Relaxed structures: Rh3Ni2

In Rh3Ni2, every Ni atom was replaced by Li, Co, Cu or Zn. Each began in the structure of Rh3Ni2, and the atoms and the lattice relaxed within its symmetry.

Rh3Ni2 (R-3m), spin-polarized, relaxed in optPBE-vdW (VASP):
{"group": "R-3m", "cell": {"a": 2.672, "c": 31.806}, "sites": [["Ni", "6c", 0, 0, 0.1972], ["Rh", "3a", 0, 0, 0], ["Rh", "6c", 0, 0, 0.4036]]}

Rh3Li2 (R-3m), relaxed in PBEsol (Quantum ESPRESSO):
{"group": "R-3m", "cell": {"a": 2.681, "c": 33.702}, "sites": [["Li", "6c", 0, 0, 0.2068], ["Rh", "3a", 0, 0, 0], ["Rh", "6c", 0, 0, 0.3978]]}

Rh3Li2 (R-3m), relaxed in optPBE-vdW (VASP):
{"group": "R-3m", "cell": {"a": 2.724, "c": 33.932}, "sites": [["Li", "6c", 0, 0, 0.2063], ["Rh", "3a", 0, 0, 0], ["Rh", "6c", 0, 0, 0.3985]]}

Rh3Co2 (R-3m), spin-polarized, relaxed in PBEsol (Quantum ESPRESSO) (doubtful: two programs disagree under PBEsol):
{"group": "R-3m", "cell": {"a": 2.623, "c": 31.438}, "sites": [["Co", "6c", 0, 0, 0.1968], ["Rh", "3a", 0, 0, 0], ["Rh", "6c", 0, 0, 0.4039]]}

Rh3Co2 (R-3m), spin-polarized, relaxed in optPBE-vdW (VASP):
{"group": "R-3m", "cell": {"a": 2.665, "c": 31.922}, "sites": [["Co", "6c", 0, 0, 0.1967], ["Rh", "3a", 0, 0, 0], ["Rh", "6c", 0, 0, 0.4039]]}

Rh3Cu2 (R-3m), relaxed in optPBE-vdW (VASP):
{"group": "R-3m", "cell": {"a": 2.695, "c": 32.284}, "sites": [["Cu", "6c", 0, 0, 0.1979], ["Rh", "3a", 0, 0, 0], ["Rh", "6c", 0, 0, 0.4019]]}

Rh3Zn2 (R-3m), relaxed in PBEsol (Quantum ESPRESSO):
{"group": "R-3m", "cell": {"a": 2.696, "c": 32.346}, "sites": [["Rh", "3a", 0, 0, 0], ["Rh", "6c", 0, 0, 0.4002], ["Zn", "6c", 0, 0, 0.2015]]}

Rh3Zn2 (R-3m), relaxed in optPBE-vdW (VASP):
{"group": "R-3m", "cell": {"a": 2.75, "c": 32.982}, "sites": [["Rh", "3a", 0, 0, 0], ["Rh", "6c", 0, 0, 0.3999], ["Zn", "6c", 0, 0, 0.202]]}

Rh3Li2 (R-3m), held on the lattice of Rh3Ni2, relaxed in r2SCAN (VASP):
{"group": "R-3m", "cell": {"a": 2.642, "c": 31.601}, "sites": [["Li", "6c", 0, 0, 0.2021], ["Rh", "3a", 0, 0, 0], ["Rh", "6c", 0, 0, 0.402]]}

Rh3Li2 (R-3m), held on the lattice of Rh3Ni2, relaxed in PBEsol (Quantum ESPRESSO):
{"group": "R-3m", "cell": {"a": 2.627, "c": 31.296}, "sites": [["Li", "6c", 0, 0, 0.2015], ["Rh", "3a", 0, 0, 0], ["Rh", "6c", 0, 0, 0.4022]]}

Rh3Li2 (R-3m), held on the lattice of Rh3Ni2, relaxed in optPBE-vdW (VASP):
{"group": "R-3m", "cell": {"a": 2.672, "c": 31.808}, "sites": [["Li", "6c", 0, 0, 0.2017], ["Rh", "3a", 0, 0, 0], ["Rh", "6c", 0, 0, 0.4023]]}
